Relaxed structures: Sc2BiSbSe4Te2

In Sc2BiSbSe4Te2, one Te atom in 6 (next to 2 Bi and 1 Sb) was replaced by P or S. All runs used one cell of 30 atoms, in which the atoms and the lattice relaxed.

Sc2BiSbSe4Te2 (P1), relaxed in PBE+D3(BJ) (VASP):
30
Lattice="-4.0055 -6.939 0.0034 -0.0071 2.3218 -9.6008 10.0062 -3.4652 0.0116" pbc="T T T"
Bi 1.998 -5.767 -7.667
Bi -0.002 -2.299 -7.672
Bi 8.004 -2.296 -7.666
Sb -2.022 -5.779 -7.587
Sb 5.984 -5.776 -7.58
Sb 3.984 -2.308 -7.585
Te 4.012 -6.912 -5.793
Te -2.035 -3.471 -5.815
Te 5.971 -3.468 -5.808
Te 2.012 -3.444 -5.798
Te 0.011 0.024 -5.803
Te 3.97 0 -5.813
Se 2.004 -8.093 -3.059
Se 0.003 -4.625 -3.064
Se 4 -4.627 -3.051
Se 8.009 -4.622 -3.057
Se 2 -1.158 -3.056
Se 6.001 -8.095 -3.046
Sc 4.003 -9.249 -1.71
Sc -2.003 -5.784 -1.729
Sc 2.003 -5.781 -1.715
Sc 6.003 -5.781 -1.722
Sc 0.003 -2.313 -1.72
Sc 4.003 -2.313 -1.727
Se -0.014 -6.944 -0.13
Se 4.013 -6.929 -0.106
Se -2.014 -3.476 -0.135
Se 2.013 -3.461 -0.111
Se 5.992 -3.473 -0.128
Se 0.013 0.008 -0.116

P substituting for Te (next to 2 Bi and 1 Sb) in Sc2BiSbSe4Te2 (P1), 1 in 6, relaxed in PBE+D3(BJ) (VASP):
30
Lattice="-3.9698 -6.8824 0.0052 0.0248 2.287 -9.5491 9.914 -3.4352 -0.0268" pbc="T T T"
Bi 7.922 -2.297 -7.646
Sb -1.968 -5.757 -7.511
Sb 5.989 -5.751 -7.547
Bi 2.007 -5.623 -7.527
Bi 0.152 -2.362 -7.535
Sb 3.865 -2.364 -7.442
P 2.051 -3.431 -5.975
Te 4.028 -6.873 -5.744
Te -1.946 -3.476 -5.727
Te 5.937 -3.476 -5.748
Te 0.042 -0.003 -5.731
Te 3.96 -0.021 -5.717
Se 1.978 -8.009 -3.122
Se 5.928 -8.013 -3.092
Se -0.005 -4.576 -3.112
Se 3.937 -4.575 -3.125
Se 7.932 -4.569 -3.13
Se 1.97 -1.147 -3.093
Sc 3.969 -2.301 -1.751
Sc 3.947 -9.173 -1.724
Sc -1.985 -5.73 -1.734
Sc 1.982 -5.723 -1.737
Sc 5.936 -5.705 -1.741
Sc -0.003 -2.299 -1.728
Se -0.014 -6.893 -0.169
Se -1.999 -3.443 -0.158
Se 1.995 -3.427 -0.152
Se 5.947 -3.436 -0.193
Se 3.977 -6.872 -0.145
Se 0.018 0.002 -0.125

S substituting for Te (next to 2 Bi and 1 Sb) in Sc2BiSbSe4Te2 (P1), 1 in 6, relaxed in PBE+D3(BJ) (VASP):
30
Lattice="-3.9834 -6.9046 0.01 0.0004 2.3152 -9.6029 9.9508 -3.4478 0.0056" pbc="T T T"
Bi 1.994 -5.713 -7.652
Bi 0.034 -2.29 -7.685
Sb 3.929 -2.309 -7.595
Bi 7.952 -2.28 -7.62
Sb -2.005 -5.744 -7.549
Sb 5.974 -5.748 -7.544
S 2.039 -3.4 -6.231
Te 3.985 -6.847 -5.751
Te -1.971 -3.448 -5.777
Te 5.897 -3.447 -5.778
Te 0.03 -0.004 -5.77
Te 3.953 -0.006 -5.789
Se 2.002 -8.059 -3.056
Se -0.004 -4.602 -3.07
Se 3.983 -4.603 -3.055
Se 7.95 -4.597 -3.05
Se 1.985 -1.159 -3.07
Se 5.967 -8.046 -3.033
Sc 3.989 -9.206 -1.686
Sc -1.987 -5.768 -1.717
Sc 1.986 -5.745 -1.725
Sc 5.959 -5.747 -1.702
Sc 0.004 -2.302 -1.718
Sc 3.974 -2.298 -1.739
Se -0.011 -6.915 -0.123
Se 3.994 -6.892 -0.089
Se -1.986 -3.465 -0.097
Se 2.005 -3.441 -0.113
Se 5.949 -3.437 -0.09
Se 0.004 0.001 -0.098
